Relaxed structures: TiSn3S4Se4

In TiSn3S4Se4, one Se atom in 8 (site 1 of 2) was replaced by P or Cl. All runs used one cell of 24 atoms, in which the atoms and the lattice relaxed.

TiSn3S4Se4 (C2), relaxed in r2SCAN (our DFT code):
{"group": "C2", "cell": {"a": 12.88, "b": 7.516, "c": 7.428, "beta": 124.62}, "sites": [["S", "4c", 0.0067, 0.8602, 0.7596], ["S", "4c", 0.2441, 0.6224, 0.756], ["Se", "4c", 0.0088, 0.3821, 0.2397], ["Se", "4c", 0.2451, 0.6254, 0.2545], ["Sn", "2b", 0, 0.6148, 0.5], ["Sn", "4c", 0.2426, 0.3711, 0.9948], ["Ti", "2a", 0, 0.6626, 0]]}

TiSn3S4Se4 (C2), relaxed in PBEsol (our DFT code):
{"group": "C2", "cell": {"a": 12.696, "b": 7.458, "c": 7.341, "beta": 124.38}, "sites": [["S", "4c", 0.0058, 0.8638, 0.7578], ["S", "4c", 0.2466, 0.6202, 0.7551], ["Se", "4c", 0.0132, 0.3818, 0.2392], ["Se", "4c", 0.2446, 0.6242, 0.259], ["Sn", "2b", 0, 0.6138, 0.5], ["Sn", "4c", 0.2406, 0.369, 0.993], ["Ti", "2a", 0, 0.6683, 0]]}

TiSn3S4Se4 (C2), relaxed in optPBE-vdW (VASP):
{"group": "C2", "cell": {"a": 12.981, "b": 7.592, "c": 7.492, "beta": 124.38}, "sites": [["S", "4c", 0.0054, 0.8621, 0.7593], ["S", "4c", 0.2454, 0.6214, 0.7551], ["Se", "4c", 0.0116, 0.3819, 0.2395], ["Se", "4c", 0.2444, 0.6241, 0.2566], ["Sn", "2b", 0, 0.6139, 0.5], ["Sn", "4c", 0.2405, 0.3694, 0.9926], ["Ti", "2a", 0, 0.6684, 0]]}

TiSn3S4Se4 (C2), relaxed in r2SCAN+D3(BJ) (our DFT code):
{"group": "C2", "cell": {"a": 12.766, "b": 7.45, "c": 7.366, "beta": 124.67}, "sites": [["S", "4c", 0.0055, 0.863, 0.7581], ["S", "4c", 0.2454, 0.6223, 0.7551], ["Se", "4c", 0.0099, 0.3798, 0.2407], ["Se", "4c", 0.2464, 0.6254, 0.2584], ["Sn", "2b", 0, 0.615, 0.5], ["Sn", "4c", 0.2429, 0.3712, 0.9953], ["Ti", "2a", 0, 0.6619, 0]]}

TiSn3S4Se4 (C2), relaxed in HSE06 (our DFT code):
{"group": "C2", "cell": {"a": 12.838, "b": 7.513, "c": 7.398, "beta": 124.47}, "sites": [["S", "4c", 0.0069, 0.8587, 0.7605], ["S", "4c", 0.2431, 0.6228, 0.7561], ["Se", "4c", 0.008, 0.3834, 0.2382], ["Se", "4c", 0.2451, 0.6261, 0.2536], ["Sn", "2b", 0, 0.6152, 0.5], ["Sn", "4c", 0.2434, 0.3719, 0.9958], ["Ti", "2a", 0, 0.6593, 0]]}

P substituting for Se (site 1 of 2) in TiSn3S4Se4 (C2), 1 in 8, relaxed in r2SCAN (our DFT code):
24
Lattice="2.1668 -3.8046 6.1451 2.1441 3.7591 6.1252 -10.7299 -3.7658 6.1325" pbc="T T T"
S -3.112 -1.162 4.677
Se 0.013 0.949 4.668
Ti -4.353 -2.614 6.161
Sn -0.971 -1.013 6.247
S 1.119 2.84 7.517
S -8.45 -2.931 7.608
S -5.469 -1.115 7.583
Se 1.292 -0.858 7.703
Se -2.234 -2.803 7.755
S -1.948 0.834 7.868
Sn 0.236 1.16 9.094
Sn -6.682 -2.589 9.324
S -4.504 -2.96 10.488
Se -4.242 1.004 10.592
Se -7.757 -4.627 10.713
S 2.05 0.842 10.796
S -7.512 -0.92 10.918
Se -1.594 -1.19 11.253
Sn -5.483 -4.813 12.14
Sn -5.071 -1.027 12.213
Ti -8.561 -2.641 12.262
Sn 0.951 -1.023 12.368
P -2.658 -1.101 13.25
Se -6.429 -2.855 13.726

P substituting for Se (site 1 of 2) in TiSn3S4Se4 (C2), 1 in 8, relaxed in PBEsol (our DFT code):
24
Lattice="2.1745 -3.7536 6.0526 2.1549 3.7163 6.0366 -10.5616 -3.7202 5.9643" pbc="T T T"
S -3.051 -1.062 4.598
Se 0.091 0.928 4.554
Ti -4.29 -2.518 5.989
Sn -0.893 -1.012 6.174
S -8.353 -2.916 7.43
S -5.359 -1.036 7.405
S 1.131 2.844 7.404
Se -2.237 -2.792 7.626
Se 1.377 -0.86 7.6
S -1.937 0.827 7.742
Sn 0.258 1.129 8.976
Sn -6.524 -2.577 9.103
S -4.332 -2.961 10.267
Se -4.089 0.953 10.338
Se -7.663 -4.586 10.474
S 2.144 0.837 10.619
S -7.32 -0.878 10.704
Se -1.524 -1.16 11.001
Sn -5.385 -4.785 11.867
Ti -8.382 -2.545 12.018
Sn -4.898 -1.052 12.025
Sn 1.001 -1.015 12.132
P -2.484 -1.072 13.058
Se -6.31 -2.843 13.504

P substituting for Se (site 1 of 2) in TiSn3S4Se4 (C2), 1 in 8, relaxed in optPBE-vdW (VASP):
24
Lattice="2.2122 -3.8334 6.1952 2.1932 3.7941 6.1777 -10.806 -3.8011 6.1258" pbc="T T T"
S -3.132 -1.134 4.71
Se 0.074 0.944 4.677
Ti -4.378 -2.594 6.169
Sn -0.928 -1.034 6.316
S -8.533 -2.963 7.63
S -5.478 -1.092 7.593
S 1.166 2.883 7.582
Se -2.266 -2.843 7.815
Se 1.378 -0.868 7.768
S -1.96 0.838 7.929
Sn 0.267 1.163 9.176
Sn -6.701 -2.616 9.346
S -4.482 -3.011 10.524
Se -4.208 0.984 10.624
Se -7.834 -4.672 10.744
S 2.154 0.859 10.871
S -7.541 -0.911 10.958
Se -1.571 -1.188 11.283
Sn -5.524 -4.88 12.164
Ti -8.591 -2.598 12.307
Sn -5.029 -1.064 12.32
Sn 1.007 -1.037 12.429
P -2.574 -1.098 13.35
Se -6.47 -2.899 13.814

P substituting for Se (site 1 of 2) in TiSn3S4Se4 (C2), 1 in 8, relaxed in r2SCAN+D3(BJ) (our DFT code):
24
Lattice="2.1641 -3.7628 6.0745 2.1428 3.7237 6.058 -10.631 -3.7266 6.0305" pbc="T T T"
S -3.083 -1.11 4.617
Se 0.033 0.939 4.584
Ti -4.31 -2.582 6.077
Sn -0.947 -1 6.179
S 1.131 2.832 7.439
S -8.394 -2.895 7.496
S -5.401 -1.056 7.474
Se 1.305 -0.872 7.631
Se -2.208 -2.777 7.681
S -1.938 0.83 7.784
Sn 0.246 1.145 9.001
Sn -6.596 -2.563 9.175
S -4.419 -2.929 10.337
Se -4.17 0.99 10.424
Se -7.674 -4.602 10.543
S 2.087 0.842 10.666
S -7.425 -0.889 10.759
Se -1.546 -1.191 11.097
Sn -5.414 -4.76 11.966
Ti -8.465 -2.611 12.091
Sn -5.004 -1.015 12.058
Sn 0.978 -1.007 12.217
P -2.606 -1.109 13.101
Se -6.356 -2.827 13.571

Cl substituting for Se (site 1 of 2) in TiSn3S4Se4 (C2), 1 in 8, relaxed in r2SCAN (our DFT code):
24
Lattice="2.2032 -3.7207 6.0887 2.2024 3.7875 6.1299 -10.7302 -3.7199 5.9896" pbc="T T T"
S -3.173 -1.022 4.626
Se 0.136 0.966 4.553
Ti -4.17 -2.574 6.004
Sn -0.951 -0.949 6.124
Ti 2.166 1.158 6.159
Cl -5.255 -4.522 7.482
S -8.471 -2.779 7.506
S -5.348 -1.07 7.488
Se -2.18 -2.807 7.635
Se 1.315 -0.887 7.576
S -1.997 0.936 7.618
S 1.11 2.725 7.582
Sn -6.47 -2.687 9.122
Sn 0.085 0.894 9.156
Se -7.562 -4.57 10.603
S -4.321 -2.735 10.591
Se -4.098 0.984 10.624
S -7.514 -0.925 10.655
S 2.159 0.975 10.704
Se -1.135 -0.869 10.756
Sn -5.312 -4.626 12.07
Sn -5.381 -0.852 12.052
Sn 1.134 -0.917 12.189
Se -6.4 -2.7 13.647

Cl substituting for Se (site 1 of 2) in TiSn3S4Se4 (C2), 1 in 8, relaxed in PBEsol (our DFT code):
24
Lattice="2.1839 -3.7018 6.0406 2.1772 3.7457 6.0698 -10.5722 -3.6907 5.9254" pbc="T T T"
Se 0.163 0.938 4.475
S -3.123 -0.993 4.579
Ti -4.089 -2.536 5.96
Sn -0.904 -0.969 6.084
Ti 2.144 1.205 6.091
Cl -5.143 -4.491 7.408
S -8.39 -2.766 7.436
S -5.255 -1.055 7.412
Se 1.368 -0.89 7.509
S 1.108 2.718 7.524
Se -2.148 -2.81 7.601
S -1.993 0.898 7.553
Sn -6.379 -2.682 9.032
Sn 0.093 0.857 9.078
Se -7.506 -4.548 10.508
S -4.215 -2.736 10.472
S -7.405 -0.89 10.543
Se -3.995 0.953 10.49
S 2.184 0.937 10.596
Se -1.159 -0.896 10.655
Sn -5.238 -4.618 11.938
Sn -5.266 -0.869 11.948
Sn 1.119 -0.95 12.063
Se -6.318 -2.702 13.535

Cl substituting for Se (site 1 of 2) in TiSn3S4Se4 (C2), 1 in 8, relaxed in optPBE-vdW (VASP):
24
Lattice="2.2316 -3.7635 6.1619 2.2272 3.8233 6.2001 -10.7919 -3.7563 6.0377" pbc="T T T"
Se 0.163 0.966 4.587
S -3.203 -1.018 4.679
Ti -4.182 -2.569 6.068
Sn -0.92 -0.981 6.211
Ti 2.191 1.237 6.224
Cl -5.244 -4.586 7.559
S -8.541 -2.809 7.58
S -5.356 -1.072 7.558
Se -2.194 -2.851 7.736
Se 1.39 -0.897 7.657
S -2.02 0.93 7.709
S 1.142 2.767 7.671
Sn -6.499 -2.722 9.21
Sn 0.102 0.877 9.261
Se -7.639 -4.617 10.713
S -4.307 -2.774 10.691
Se -4.083 0.988 10.712
S -7.552 -0.915 10.76
S 2.217 0.971 10.818
Se -1.166 -0.892 10.875
Sn -5.342 -4.687 12.177
Sn -5.377 -0.873 12.186
Sn 1.141 -0.952 12.314
Se -6.445 -2.739 13.799

Cl substituting for Se (site 1 of 2) in TiSn3S4Se4 (C2), 1 in 8, relaxed in r2SCAN+D3(BJ) (our DFT code):
24
Lattice="2.1808 -3.6922 6.0381 2.1773 3.7485 6.0739 -10.6372 -3.6868 5.9486" pbc="T T T"
Se 0.128 0.951 4.489
S -3.156 -0.992 4.578
Ti -4.133 -2.556 5.952
Sn -0.949 -0.943 6.073
Ti 2.142 1.136 6.1
Cl -5.207 -4.506 7.431
S -5.293 -1.046 7.435
S -8.421 -2.757 7.455
Se 1.307 -0.903 7.519
S 1.105 2.715 7.523
Se -2.167 -2.787 7.596
S -2.009 0.921 7.556
Sn -6.417 -2.666 9.052
Sn 0.077 0.885 9.078
Se -7.51 -4.553 10.514
S -4.266 -2.716 10.505
Se -4.071 0.97 10.513
S -7.463 -0.903 10.566
S 2.154 0.96 10.608
Se -1.143 -0.886 10.658
Sn -5.269 -4.589 11.978
Sn -5.336 -0.851 11.961
Sn 1.119 -0.917 12.087
Se -6.349 -2.683 13.561

Cl substituting for Se (site 1 of 2) in TiSn3S4Se4 (C2), 1 in 8, relaxed in HSE06 (our DFT code):
24
Lattice="2.2099 -3.7142 6.0811 2.2031 3.7917 6.1311 -10.6884 -3.7031 5.9615" pbc="T T T"
S -3.161 -1.035 4.627
Se 0.147 0.975 4.56
Ti -4.145 -2.592 5.999
Sn -0.946 -0.94 6.11
Ti 2.169 1.137 6.159
Cl -5.22 -4.489 7.45
S -8.42 -2.758 7.479
S -5.317 -1.065 7.462
Se -2.155 -2.8 7.614
Se 1.32 -0.878 7.562
S -1.96 0.939 7.614
S 1.124 2.716 7.569
Sn -6.444 -2.652 9.102
Sn 0.1 0.898 9.148
Se -7.518 -4.535 10.583
S -4.312 -2.702 10.562
S -7.488 -0.907 10.633
Se -4.062 1.008 10.618
S 2.151 0.992 10.691
Se -1.109 -0.855 10.751
Sn -5.265 -4.598 12.042
Sn -5.364 -0.823 12.018
Sn 1.159 -0.903 12.181
Se -6.36 -2.675 13.606
